Relaxed structures: BaAu3Si

One point defect at a time was put into BaAu3Si: Si vacancy; Au vacancy. The perfect cell has 35 atoms. Its lattice was held, and the atoms relaxed.

BaAu3Si (R3), relaxed in PBEsol:
{"group": "R3", "cell": {"a": 6.767, "c": 8.54}, "sites": [["Au", "9b", 0.1927, 0.8059, 0.3086], ["Ba", "3a", 0, 0, 0.0003], ["Si", "3a", 0, 0, 0.4054]]}

A neutral Si vacancy in BaAu3Si (R3), 35-atom cell, relaxed in PBEsol:
{"group": "R3", "cell": {"a": 17.903, "c": 8.54}, "sites": [["Au", "9b", 0.0077, 0.6026, 0.2952], ["Au", "9b", 0.0183, 0.5007, 0.9885], ["Au", "9b", 0.0273, 0.13, 0.3401], ["Au", "9b", 0.0513, 0.8426, 0.9744], ["Au", "9b", 0.0747, 0.3743, 0.9793], ["Au", "9b", 0.0988, 0.0785, 0.5974], ["Au", "9b", 0.204, 0.449, 0.6409], ["Ba", "3a", 0, 0, 0.996], ["Ba", "9b", 0.0445, 0.2352, 0.6732], ["Ba", "9b", 0.1421, 0.7189, 0.9924], ["Si", "9b", 0.0488, 0.2356, 0.0903], ["Si", "9b", 0.1479, 0.7111, 0.4007]]}

A neutral Au vacancy in BaAu3Si (R3), 35-atom cell, relaxed in PBEsol:
34
Lattice="0 0 -8.5399 3.3834 -9.767 2.8466 -10.1502 1.9534 2.8466" pbc="T T T"
Si -3.025 -2.066 -6.506
Au -5.101 -0.91 -5.836
Ba -0.037 -3.825 -5.747
Ba 3.341 -9.748 -5.539
Au -3.423 -4.204 -5.482
Au 1.891 -6.625 -5.397
Au -1.315 -0.808 -5.331
Si -6.364 -0.225 -3.817
Si -3.404 -5.841 -3.431
Ba -3.453 -1.959 -2.916
Au 1.433 -4.75 -2.815
Ba -0.004 -7.818 -2.739
Au -5.412 -4.726 -2.692
Au -3.433 -8.114 -2.604
Au -1.445 -4.704 -2.626
Au -0.051 -2.254 -2.623
Au -6.848 -2.228 -2.565
Si 0.159 -4.013 -0.718
Si -6.681 -3.977 -0.601
Si 3.289 -9.719 -0.482
Au -1.876 -2.827 -0.065
Ba -6.884 0.068 -0.075
Ba -3.468 -5.86 0.013
Au -4.809 -2.736 0.239
Au -3.445 -0.309 0.199
Au -1.499 -8.6 0.312
Au -0.043 -6.175 0.32
Au 1.341 -8.656 0.43
Au -6.749 -6.198 0.388
Si -0.077 -7.772 2.369
Ba -6.857 -3.843 2.871
Au -2.055 -6.662 3.096
Au -4.897 -6.609 3.114
Au -8.19 -0.756 3.077
